Relaxed structures: PbSrTi2O6

In PbSrTi2O6, every Pb atom was replaced by Ca or Sn. Each began in the structure of PbSrTi2O6, and the atoms and the lattice relaxed within its symmetry.

CaSrTi2O6 (P4/mmm), held on the lattice of PbSrTi2O6, relaxed in PBE (Quantum ESPRESSO):
{"group": "P4/mmm", "cell": {"a": 3.951, "c": 7.909}, "sites": [["Ca", "1a", 0, 0, 0], ["O", "1c", 0.5, 0.5, 0], ["O", "1d", 0.5, 0.5, 0.5], ["O", "4i", 0, 0.5, 0.2445], ["Sr", "1b", 0, 0, 0.5], ["Ti", "2h", 0.5, 0.5, 0.2465]]}
